Relaxed structures from a DFT study of interstitial Pd in Si (Fd-3m)

They can include metastable forms and reference structures, such as a clean host or a free molecule. Learned potentials proposed many of the starting structures, and made any amorphous part.

A periodic cell (PdSi54, charge +4), relaxed in DD-RSH-CAM:
55
Lattice="8.1665 -8.1665 0 8.1665 0 8.1665 0 -8.1665 8.1665" pbc="T T T"
Si 7.462 -6.131 2.035
Si 4.757 -3.41 2.047
Si 2.035 -0.705 2.033
Si 8.868 -10.204 3.411
Si 6.129 -7.462 3.414
Si 3.406 -4.759 3.402
Si 7.534 -8.8 4.744
Si 10.243 -6.101 4.749
Si 4.753 -6.119 4.763
Si 2.047 -3.413 4.762
Si 7.462 -3.406 4.756
Si 4.762 -0.706 4.758
Si 8.841 -12.91 6.107
Si 11.562 -10.213 6.102
Si 6.219 -10.121 6.137
Si 3.42 -7.482 6.115
Si 8.885 -7.456 6.116
Si 6.126 -4.777 6.1
Si 4.78 -3.396 7.442
Si 7.486 -11.589 7.504
Si 4.742 -8.848 7.501
Si 10.257 -8.818 7.472
Si 1.94 -6.206 7.477
Si 7.525 -6.083 7.469
Si 12.939 -6.125 7.513
Si 10.208 -3.393 7.513
Si 7.45 -0.714 7.496
Si 11.574 -12.971 8.681
Si 8.863 -10.142 8.796
Si 6.21 -7.482 8.791
Si 8.797 -15.701 8.869
Si 6.117 -12.921 8.852
Si 3.412 -10.216 8.852
Si 14.26 -10.237 8.861
Si 11.571 -7.464 8.857
Si 8.871 -4.763 8.857
Si 10.051 -11.594 10.205
Si 7.482 -8.858 10.238
Si 12.967 -8.798 10.202
Si 4.734 -6.281 10.182
Si 10.222 -6.115 10.226
Si 7.534 -3.369 10.196
Pd 12.236 -12.251 10.895
Si 8.851 -7.476 11.543
Si 11.536 -15.707 11.577
Si 8.796 -12.969 11.585
Si 14.438 -12.909 11.574
Si 6.112 -10.221 11.555
Si 11.604 -10.05 11.602
Si 10.125 -8.855 12.987
Si 7.468 -6.192 12.981
Si 12.938 -11.544 13.102
Si 14.244 -15.684 14.307
Si 11.553 -12.942 14.338
Si 8.81 -10.254 14.31

A periodic cell (PdSi54, charge +3, net moment 1 μB), relaxed in DD-RSH-CAM:
55
Lattice="8.1665 -8.1665 0 8.1665 0 8.1665 0 -8.1665 8.1665" pbc="T T T"
Si 7.467 -6.127 2.038
Si 4.759 -3.408 2.044
Si 2.039 -0.703 2.039
Si 8.864 -10.209 3.409
Si 6.126 -7.467 3.409
Si 3.407 -4.761 3.404
Si 7.526 -8.807 4.745
Si 10.245 -6.091 4.737
Si 4.754 -6.122 4.766
Si 2.046 -3.413 4.766
Si 7.464 -3.404 4.758
Si 4.764 -0.705 4.758
Si 8.849 -12.919 6.12
Si 11.564 -10.212 6.105
Si 6.197 -10.145 6.12
Si 3.414 -7.482 6.124
Si 8.887 -7.451 6.098
Si 6.124 -4.771 6.104
Si 7.483 -11.583 7.493
Si 4.75 -8.854 7.489
Si 10.251 -8.811 7.465
Si 1.97 -6.188 7.494
Si 7.528 -6.086 7.461
Si 12.936 -6.125 7.509
Si 4.77 -3.401 7.453
Si 10.207 -3.398 7.509
Si 7.447 -0.716 7.513
Si 11.563 -12.962 8.707
Si 6.119 -12.922 8.848
Si 3.41 -10.215 8.848
Si 8.848 -10.146 8.771
Si 6.199 -7.494 8.766
Si 8.806 -15.694 8.868
Si 14.255 -10.243 8.873
Si 11.57 -7.464 8.857
Si 8.868 -4.764 8.857
Si 10.063 -11.538 10.213
Si 7.487 -8.851 10.225
Si 12.947 -8.807 10.21
Si 4.784 -6.275 10.194
Si 10.216 -6.119 10.228
Si 7.525 -3.389 10.208
Pd 12.235 -12.264 10.903
Si 11.553 -15.698 11.57
Si 14.43 -12.962 11.565
Si 8.803 -12.946 11.572
Si 6.118 -10.216 11.552
Si 11.55 -10.065 11.585
Si 8.846 -7.484 11.555
Si 10.136 -8.843 13.01
Si 7.483 -6.186 13.006
Si 12.938 -11.539 13.077
Si 14.25 -15.689 14.314
Si 11.562 -12.935 14.329
Si 8.806 -10.248 14.318
